Relaxed structures: GaBNAs

In GaBNAs, a fraction x of the As atoms was replaced by Sb. Every composition used one cell of 8 atoms with 2 of these sites, and the atoms and the lattice relaxed.

Ga2B2N2SbAs (Pm), relaxed in PBEsol (VASP):
{"group": "Pm", "cell": {"a": 5.57, "b": 3.366, "c": 5.805, "beta": 90.68}, "sites": [["As", "1b", 0.1626, 0.5, 0.0555], ["B", "1a", 0.0557, 0, 0.8592], ["B", "1b", 0.5252, 0.5, 0.1516], ["Ga", "1a", 0.4542, 0, 0.5489], ["Ga", "1b", 0.9579, 0.5, 0.4393], ["N", "1a", 0.0949, 0, 0.5947], ["N", "1b", 0.5885, 0.5, 0.4077], ["Sb", "1a", 0.6611, 0, 0.9431]]}
